Relaxed structures: Ta2Mo3S10

Sheets with different numbers of layers were taken from layered Ta2Mo3S10, stacked as in the bulk. Each sheet stands free in vacuum, and its atoms and in-plane lattice relaxed.

Ta2Mo3S10 (Cm), relaxed in rVV10:
{"group": "Cm", "cell": {"a": 24.194, "b": 3.29, "c": 7.156, "beta": 91.78}, "sites": [["Mo", "2a", 0.0011, 0, 0.9976], ["Mo", "2a", 0.0984, 0.5, 0.8025], ["Mo", "2a", 0.2995, 0.5, 0.4], ["S", "2a", 0.0671, 0.5, 0.1213], ["S", "2a", 0.0978, 0, 0.5482], ["S", "2a", 0.1657, 0, 0.9237], ["S", "2a", 0.199, 0.5, 0.3419], ["S", "2a", 0.2681, 0.5, 0.7233], ["S", "2a", 0.2988, 0, 0.146], ["S", "2a", 0.3667, 0, 0.5206], ["S", "2a", 0.4004, 0.5, 0.9388], ["S", "2a", 0.4692, 0.5, 0.3207], ["S", "2a", 0.4992, 0, 0.7459], ["Ta", "2a", 0.2001, 0, 0.599], ["Ta", "2a", 0.4009, 0, 0.1964]]}

A sheet of Ta2Mo3S10 (Cm), 1 layer, relaxed in r2SCAN+D3(BJ):
15
Lattice="14.1671 -0.0015 0 -0.3732 3.2318 0 0 0 16.1579" pbc="T T F"
S 3.68 0.425 6.548
S 0.74 1.723 6.548
S 6.345 2.37 6.525
S 11.977 3.02 6.524
S 9.308 1.075 6.551
Mo 0.032 0.004 8.078
Ta 5.601 0.647 8.078
Ta 11.224 1.296 8.078
Mo 2.565 1.934 8.078
Mo 8.191 2.583 8.078
S 3.68 0.425 9.608
S 9.308 1.075 9.605
S 0.74 1.723 9.608
S 6.345 2.37 9.632
S 11.977 3.02 9.632

A sheet of Ta2Mo3S10 (Cm), 1 layer, relaxed in rVV10:
15
Lattice="14.3385 -0.0012 0 -0.3776 3.2701 0 0 0 16.1579" pbc="T T F"
S 3.726 0.43 6.524
S 9.422 1.088 6.526
S 0.75 1.743 6.525
S 6.422 2.398 6.503
S 12.12 3.056 6.502
Mo 0.032 0.004 8.078
Ta 5.666 0.654 8.078
Ta 11.355 1.311 8.078
Mo 2.597 1.957 8.078
Mo 8.292 2.614 8.078
S 3.726 0.43 9.632
S 9.422 1.088 9.63
S 0.75 1.743 9.631
S 6.422 2.398 9.653
S 12.12 3.056 9.654

A sheet of Ta2Mo3S10 (Cm), 2 layers, relaxed in r2SCAN+D3(BJ):
30
Lattice="14.1565 -0.0006 0 -0.3727 3.2275 0 0 0 22.2302" pbc="T T F"
S 6.339 2.367 6.532
S 11.973 3.018 6.533
S 3.672 0.424 6.565
S 9.3 1.074 6.558
S 0.74 1.721 6.57
Mo 0.03 0.003 8.102
Ta 5.596 0.646 8.089
Ta 11.213 1.295 8.086
Mo 2.563 1.931 8.103
Mo 8.184 2.58 8.09
S 3.684 0.425 9.624
S 9.302 1.074 9.611
S 0.738 1.721 9.629
S 6.341 2.367 9.64
S 11.959 3.016 9.642
S 5.589 0.645 12.615
S 11.184 1.291 12.603
S 2.628 1.939 12.588
S 8.252 2.588 12.585
S 13.757 3.224 12.606
Ta 1.884 0.218 14.139
Ta 7.503 0.866 14.136
Mo 13.008 1.502 14.126
Mo 4.472 2.152 14.136
Mo 10.103 2.802 14.13
S 5.589 0.645 15.668
S 11.185 1.292 15.663
S 2.629 1.939 15.698
S 8.26 2.589 15.694
S 13.745 3.222 15.665

A sheet of Ta2Mo3S10 (Cm), 2 layers, relaxed in rVV10:
30
Lattice="14.3364 -0.0005 0 -0.3774 3.2684 0 0 0 22.2302" pbc="T T F"
S 3.72 0.43 6.521
S 9.42 1.088 6.512
S 0.751 1.743 6.527
S 6.421 2.397 6.49
S 12.126 3.056 6.489
Mo 0.032 0.004 8.081
Ta 5.665 0.654 8.068
Ta 11.353 1.311 8.063
Mo 2.598 1.956 8.083
Mo 8.292 2.613 8.07
S 3.734 0.431 9.629
S 9.424 1.088 9.615
S 0.749 1.743 9.633
S 6.423 2.398 9.643
S 12.111 3.054 9.644
S 5.659 0.654 12.61
S 11.326 1.308 12.599
S 2.659 1.963 12.588
S 8.354 2.621 12.583
S 13.932 3.265 12.602
Mo 13.173 1.521 14.146
Mo 10.231 2.837 14.149
Ta 1.904 0.22 14.161
Ta 7.593 0.877 14.157
Mo 4.53 2.179 14.157
S 5.66 0.654 15.713
S 11.327 1.308 15.705
S 2.661 1.963 15.742
S 8.362 2.622 15.737
S 13.919 3.263 15.71
